Relaxed structures: In2Ge2O7

In In2Ge2O7, one Ge atom in 8 was replaced by B, Si or Ga. All runs used one cell of 44 atoms, in which the atoms and the lattice relaxed.

In2Ge2O7 (Fd-3m), relaxed in r2SCAN+rVV10:
{"group": "Fd-3m", "origin": 2, "cell": {"a": 9.716}, "sites": [["Ge", "16c", 0, 0, 0], ["In", "16d", 0, 0, 0.5], ["O", "8b", 0.125, 0.125, 0.625], ["O", "48f", 0.0788, 0.375, 0.375]]}

In2Ge2O7 (Fd-3m), relaxed in B3LYP:
{"group": "Fd-3m", "origin": 2, "cell": {"a": 9.811}, "sites": [["Ge", "16c", 0, 0, 0], ["In", "16d", 0, 0, 0.5], ["O", "8b", 0.125, 0.125, 0.625], ["O", "48f", 0.0785, 0.375, 0.375]]}

B substituting for Ge in In2Ge2O7 (Fd-3m), 1 in 8, spin-polarized, relaxed in r2SCAN:
44
Lattice="4.8497 -0.0227 4.9106 4.8537 0.0389 -4.9145 0.016 9.7471 -0.0618" pbc="T T T"
In 3.802 3.613 -3.686
In 6.028 6.079 -3.724
Ge 3.61 8.59 -3.661
O 4.86 9.618 -2.668
O 2.479 2.469 -2.469
O 5.324 2.544 -2.5
O 4.304 7.269 -2.527
O 7.219 7.281 -2.51
O 2.411 9.299 -2.355
O 7.26 0.242 -2.137
O 4.859 4.938 -2.06
In 3.995 1.377 -1.336
Ge 6.13 3.707 -1.306
Ge 3.586 6.074 -1.279
In 8.474 6.133 -1.292
Ge 8.502 1.248 -1.182
In 5.95 8.441 -1.215
O 7.51 2.639 -0.499
O 2.333 7.267 -0.447
O 0.358 1.989 -0.19
O 2.856 4.708 -0.169
O 6.825 5.059 -0.183
O 5.015 2.915 0.016
O 4.75 6.86 -0.039
O 9.587 7.772 -0.041
O 1.725 9.731 0.101
O 4.827 9.752 0.068
B 1.505 1.345 0.237
O 7.911 0.303 0.335
O 2.651 2.105 0.365
O 7.133 7.517 0.439
Ge 3.656 3.583 1.135
Ge 6.021 6.145 1.133
In 3.454 8.661 1.247
In 6.083 1.134 1.374
O 4.831 4.86 1.877
O 2.411 4.366 2.283
O 7.251 5.35 2.334
O 4.394 2.379 2.389
O 5.247 7.265 2.444
O 4.84 9.715 2.9
In 6.032 3.773 3.422
Ge 5.989 8.459 3.68
O 4.844 4.841 4.82

B substituting for Ge in In2Ge2O7 (Fd-3m), 1 in 8, spin-polarized, relaxed in PBEsol:
44
Lattice="4.87 -0.0225 4.9145 4.8823 0.04 -4.9266 0.0174 9.7439 -0.0628" pbc="T T T"
In 3.76 3.666 -3.697
In 6.081 6.074 -3.743
Ge 3.634 8.599 -3.652
O 4.87 9.634 -2.702
O 2.486 2.47 -2.475
O 5.329 2.555 -2.534
O 4.351 7.256 -2.526
O 7.259 7.289 -2.519
O 2.403 9.297 -2.357
O 7.31 0.267 -2.149
O 4.888 4.924 -2.077
In 4.002 1.365 -1.357
Ge 6.175 3.699 -1.315
Ge 3.607 6.071 -1.273
In 8.518 6.158 -1.283
Ge 8.554 1.243 -1.185
In 5.986 8.474 -1.245
O 7.563 2.649 -0.505
O 2.348 7.254 -0.437
O 0.376 1.982 -0.199
O 2.866 4.695 -0.177
O 6.876 5.051 -0.182
O 5.05 2.891 0.001
O 4.78 6.867 -0.044
O 9.638 7.758 -0.04
O 1.741 9.714 0.112
O 4.849 9.747 0.06
B 1.52 1.336 0.238
O 7.931 0.309 0.334
O 2.678 2.089 0.364
O 7.175 7.515 0.423
Ge 3.681 3.574 1.128
Ge 6.049 6.15 1.129
In 3.472 8.677 1.257
In 6.107 1.125 1.376
O 4.861 4.852 1.875
O 2.424 4.373 2.281
O 7.295 5.335 2.326
O 4.429 2.377 2.39
O 5.264 7.251 2.451
O 4.864 9.703 2.895
In 6.041 3.759 3.427
Ge 6.016 8.451 3.689
O 4.863 4.841 4.825

B substituting for Ge in In2Ge2O7 (Fd-3m), 1 in 8, spin-polarized, relaxed in r2SCAN+rVV10:
44
Lattice="4.8359 -0.0279 4.8969 4.8393 0.0402 -4.9004 0.0121 9.7211 -0.0682" pbc="T T T"
In 3.795 3.597 -3.674
In 6.001 6.066 -3.718
Ge 3.603 8.567 -3.659
O 4.861 9.591 -2.678
O 2.47 2.463 -2.459
O 5.313 2.521 -2.494
O 4.293 7.242 -2.532
O 7.198 7.258 -2.508
O 2.423 9.288 -2.341
O 7.243 0.241 -2.14
O 4.836 4.913 -2.055
In 3.97 1.359 -1.338
Ge 6.107 3.69 -1.302
Ge 3.571 6.056 -1.281
Ge 8.478 1.245 -1.181
In 5.939 8.42 -1.218
O 7.481 2.626 -0.49
O 2.323 7.247 -0.451
O 0.348 1.987 -0.18
O 2.839 4.695 -0.17
O 6.799 5.045 -0.186
O 9.553 7.745 -0.055
O 4.997 2.901 0.019
O 4.731 6.844 -0.045
O 1.711 9.701 0.104
O 4.809 9.724 0.056
O 7.886 0.297 0.331
B 1.493 1.341 0.252
O 2.642 2.097 0.374
O 7.108 7.498 0.435
Ge 3.638 3.572 1.131
Ge 6.001 6.127 1.125
In 3.453 8.622 1.234
In 6.065 1.142 1.355
O 4.807 4.853 1.87
O 2.397 4.353 2.277
O 7.224 5.33 2.323
O 4.381 2.38 2.39
O 5.231 7.254 2.424
O 4.833 9.695 2.877
In 6.01 3.759 3.411
In 3.607 6.067 3.603
Ge 5.973 8.439 3.663
O 4.823 4.821 4.804

Si substituting for Ge in In2Ge2O7 (Fd-3m), 1 in 8, relaxed in r2SCAN:
{"group": "P2/m", "cell": {"a": 6.843, "b": 6.875, "c": 9.701, "beta": 90.37}, "sites": [["Ge", "1d", 0.5, 0, 0], ["Ge", "1f", 0, 0.5, 0.5], ["Ge", "1h", 0.5, 0.5, 0.5], ["Ge", "4o", 0.2493, 0.248, 0.2483], ["In", "1b", 0, 0.5, 0], ["In", "1c", 0, 0, 0.5], ["In", "1e", 0.5, 0.5, 0], ["In", "1g", 0.5, 0, 0.5], ["In", "4o", 0.2479, 0.2486, 0.7516], ["O", "2m", 0.242, 0, 0.9289], ["O", "2m", 0.2506, 0, 0.6261], ["O", "2m", 0.2518, 0, 0.3298], ["O", "2n", 0.2447, 0.5, 0.1683], ["O", "2n", 0.2476, 0.5, 0.8745], ["O", "2n", 0.2498, 0.5, 0.5779], ["O", "4o", 0.044, 0.2959, 0.3727], ["O", "4o", 0.0494, 0.1924, 0.1207], ["O", "4o", 0.4523, 0.2974, 0.3746], ["O", "4o", 0.4591, 0.2037, 0.1263], ["Si", "1a", 0, 0, 0]]}

Si substituting for Ge in In2Ge2O7 (Fd-3m), 1 in 8, relaxed in PBEsol:
{"group": "P2/m", "cell": {"a": 6.859, "b": 6.891, "c": 9.723, "beta": 90.37}, "sites": [["Ge", "1d", 0.5, 0, 0], ["Ge", "1f", 0, 0.5, 0.5], ["Ge", "1h", 0.5, 0.5, 0.5], ["Ge", "4o", 0.2493, 0.248, 0.2482], ["In", "1b", 0, 0.5, 0], ["In", "1c", 0, 0, 0.5], ["In", "1e", 0.5, 0.5, 0], ["In", "1g", 0.5, 0, 0.5], ["In", "4o", 0.2477, 0.2486, 0.7516], ["O", "2m", 0.2417, 0, 0.9285], ["O", "2m", 0.2506, 0, 0.6262], ["O", "2m", 0.2519, 0, 0.3308], ["O", "2n", 0.2446, 0.5, 0.1673], ["O", "2n", 0.2474, 0.5, 0.8746], ["O", "2n", 0.2498, 0.5, 0.5789], ["O", "4o", 0.0431, 0.295, 0.3727], ["O", "4o", 0.0488, 0.1928, 0.1207], ["O", "4o", 0.4532, 0.2965, 0.3746], ["O", "4o", 0.4603, 0.2046, 0.1264], ["Si", "1a", 0, 0, 0]]}

Si substituting for Ge in In2Ge2O7 (Fd-3m), 1 in 8, relaxed in r2SCAN+rVV10:
{"group": "P2/m", "cell": {"a": 6.829, "b": 6.858, "c": 9.679, "beta": 90.34}, "sites": [["Ge", "1d", 0.5, 0, 0], ["Ge", "1f", 0, 0.5, 0.5], ["Ge", "1h", 0.5, 0.5, 0.5], ["Ge", "4o", 0.2493, 0.2481, 0.2483], ["In", "1b", 0, 0.5, 0], ["In", "1c", 0, 0, 0.5], ["In", "1e", 0.5, 0.5, 0], ["In", "1g", 0.5, 0, 0.5], ["In", "4o", 0.2479, 0.2486, 0.7516], ["O", "2m", 0.242, 0, 0.9288], ["O", "2m", 0.2506, 0, 0.6261], ["O", "2m", 0.2517, 0, 0.3299], ["O", "2n", 0.2448, 0.5, 0.1682], ["O", "2n", 0.2476, 0.5, 0.8746], ["O", "2n", 0.2498, 0.5, 0.5781], ["O", "4o", 0.044, 0.2958, 0.3728], ["O", "4o", 0.0493, 0.1926, 0.1208], ["O", "4o", 0.4524, 0.2972, 0.3746], ["O", "4o", 0.4591, 0.2038, 0.1263], ["Si", "1a", 0, 0, 0]]}

Si substituting for Ge in In2Ge2O7 (Fd-3m), 1 in 8, relaxed in B3LYP:
{"group": "P2/m", "cell": {"a": 6.887, "b": 6.932, "c": 9.771, "beta": 90.52}, "sites": [["Ge", "1d", 0.5, 0, 0], ["Ge", "1f", 0, 0.5, 0.5], ["Ge", "1h", 0.5, 0.5, 0.5], ["Ge", "4o", 0.2492, 0.2478, 0.2482], ["In", "1b", 0, 0.5, 0], ["In", "1c", 0, 0, 0.5], ["In", "1e", 0.5, 0.5, 0], ["In", "1g", 0.5, 0, 0.5], ["In", "4o", 0.2478, 0.2485, 0.7517], ["O", "2m", 0.2416, 0, 0.9292], ["O", "2m", 0.2508, 0, 0.6262], ["O", "2m", 0.2522, 0, 0.3299], ["O", "2n", 0.2442, 0.5, 0.1679], ["O", "2n", 0.2472, 0.5, 0.8744], ["O", "2n", 0.2498, 0.5, 0.5773], ["O", "4o", 0.0435, 0.2958, 0.3723], ["O", "4o", 0.0498, 0.1917, 0.1206], ["O", "4o", 0.4519, 0.2978, 0.3746], ["O", "4o", 0.4595, 0.2036, 0.1264], ["Si", "1a", 0, 0, 0]]}

Ga substituting for Ge in In2Ge2O7 (Fd-3m), 1 in 8, spin-polarized, relaxed in r2SCAN:
{"group": "P2/m", "cell": {"a": 6.913, "b": 6.895, "c": 9.755, "beta": 90.16}, "sites": [["Ga", "1c", 0, 0, 0.5], ["Ge", "1b", 0, 0.5, 0], ["Ge", "1e", 0.5, 0.5, 0], ["Ge", "1g", 0.5, 0, 0.5], ["Ge", "4o", 0.2484, 0.2504, 0.2497], ["In", "1a", 0, 0, 0], ["In", "1d", 0.5, 0, 0], ["In", "1f", 0, 0.5, 0.5], ["In", "1h", 0.5, 0.5, 0.5], ["In", "4o", 0.2496, 0.2482, 0.748], ["O", "2m", 0.2465, 0, 0.173], ["O", "2m", 0.2492, 0, 0.8768], ["O", "2m", 0.2573, 0, 0.5861], ["O", "2n", 0.25, 0.5, 0.9207], ["O", "2n", 0.2541, 0.5, 0.6244], ["O", "2n", 0.2564, 0.5, 0.3252], ["O", "4o", 0.0421, 0.2145, 0.3718], ["O", "4o", 0.0482, 0.2965, 0.1226], ["O", "4o", 0.4464, 0.204, 0.3773], ["O", "4o", 0.4542, 0.2946, 0.1252]]}

Ga substituting for Ge in In2Ge2O7 (Fd-3m), 1 in 8, spin-polarized, relaxed in PBEsol:
{"group": "P2/m", "cell": {"a": 6.925, "b": 6.912, "c": 9.774, "beta": 90.1}, "sites": [["Ga", "1c", 0, 0, 0.5], ["Ge", "1b", 0, 0.5, 0], ["Ge", "1e", 0.5, 0.5, 0], ["Ge", "1g", 0.5, 0, 0.5], ["Ge", "4o", 0.2482, 0.2504, 0.2499], ["In", "1a", 0, 0, 0], ["In", "1d", 0.5, 0, 0], ["In", "1f", 0, 0.5, 0.5], ["In", "1h", 0.5, 0.5, 0.5], ["In", "4o", 0.2499, 0.2481, 0.7478], ["O", "2m", 0.2466, 0, 0.172], ["O", "2m", 0.2494, 0, 0.8767], ["O", "2m", 0.2569, 0, 0.5867], ["O", "2n", 0.2501, 0.5, 0.9197], ["O", "2n", 0.254, 0.5, 0.6245], ["O", "2n", 0.2563, 0.5, 0.3265], ["O", "4o", 0.041, 0.215, 0.372], ["O", "4o", 0.0471, 0.2955, 0.1227], ["O", "4o", 0.4476, 0.205, 0.3772], ["O", "4o", 0.455, 0.2937, 0.1252]]}

Ga substituting for Ge in In2Ge2O7 (Fd-3m), 1 in 8, spin-polarized, relaxed in r2SCAN+rVV10:
{"group": "P2/m", "cell": {"a": 6.894, "b": 6.879, "c": 9.734, "beta": 90.14}, "sites": [["Ga", "1c", 0, 0, 0.5], ["Ge", "1b", 0, 0.5, 0], ["Ge", "1e", 0.5, 0.5, 0], ["Ge", "1g", 0.5, 0, 0.5], ["Ge", "4o", 0.2483, 0.2503, 0.2497], ["In", "1a", 0, 0, 0], ["In", "1d", 0.5, 0, 0], ["In", "1f", 0, 0.5, 0.5], ["In", "1h", 0.5, 0.5, 0.5], ["In", "4o", 0.2495, 0.2485, 0.7483], ["O", "2m", 0.2467, 0, 0.1728], ["O", "2m", 0.2493, 0, 0.8767], ["O", "2m", 0.2572, 0, 0.5862], ["O", "2n", 0.2501, 0.5, 0.9206], ["O", "2n", 0.254, 0.5, 0.6245], ["O", "2n", 0.2563, 0.5, 0.3256], ["O", "4o", 0.042, 0.2144, 0.3718], ["O", "4o", 0.0481, 0.2964, 0.1226], ["O", "4o", 0.4467, 0.2041, 0.3772], ["O", "4o", 0.4543, 0.2946, 0.1252]]}
